Ba3In2Ge4 (C2/m)

The starting structure is a calculated one from the Alexandria database (agm002214581).

How was it computed?
r2SCAN: meta-GGA DFT (our DFT code), gave the structure
PBEsol: plane-wave DFT (our DFT code), relaxed for itself
PET-OMat-S: machine-learned potential, relaxed for itself

Computing times, on virtual CPUs of a shared AMD EPYC server
Method | k-points | One run
r2SCAN (our DFT code) | 8×8×4 | 2.5 min on 1 CPU
r2SCAN (VASP) | 8×8×4 | not given
PBEsol (our DFT code) | 8×8×4 | 78 s on 1 CPU
OFR2 (VASP) | 8×8×4 | not given
r2SCAN-L (VASP) | 8×8×4 | not given
r2SCAN+SOC (our DFT code) | 8×8×4 | 1.8 min on 4 CPUs
HSE06 (our DFT code) | 8×8×4 | 2.3 min on 12 CPUs
PET-OMat-S | n/a | under 1 s on 1 CPU
One run is the wall time to compute the 9-atom cell from scratch, at fixed geometry with those k-points, plus any analysis of its bands, orbitals and charges, which differs between methods.

The density of states is a broadened average over interpolated bands, and can be 20% or more from the value at the Fermi level itself.

Where are the atoms?
data_Ba3In2Ge4
_symmetry_space_group_name_H-M 'C2/m'
_symmetry_Int_Tables_number 12
_cell_length_a 13.4
_cell_length_b 4.45
_cell_length_c 9.472
_cell_angle_alpha 90
_cell_angle_beta 110.95
_cell_angle_gamma 90
loop_
_atom_site_label
_atom_site_fract_x
_atom_site_fract_y
_atom_site_fract_z
Ge1 0.106 0 0.3955
Ge2 0.711 0 0.042
In1 0.2989 0 0.6624
Ba1 0 0 0
Ba2 0.3968 0 0.3197

What does the calculation predict?
Property | r2SCAN | PBEsol | PET-OMat-S
Formation energy (eV/atom) | −0.606 | −0.545 | −0.486
Volume per atom (Å³) | 29.30 | 28.09 | 30.21
Bulk modulus (GPa) | n/a | 44 | 36
Density of states at E_F (states/eV per atom) | 0.10 | 0.16 | n/a
Shear modulus (GPa) | n/a | 26 | 22
Debye temperature from elasticity (K) | n/a | 225 | 207
Highest phonon at Γ (cm⁻¹) | n/a | 195 | 177

It has no band gap in r2SCAN, and the states at the Fermi level are mainly Ge p. It has none in HSE06 either.

What is known of its stability?
At 0 K, PBEsol finds no imaginary vibration at the zone centre.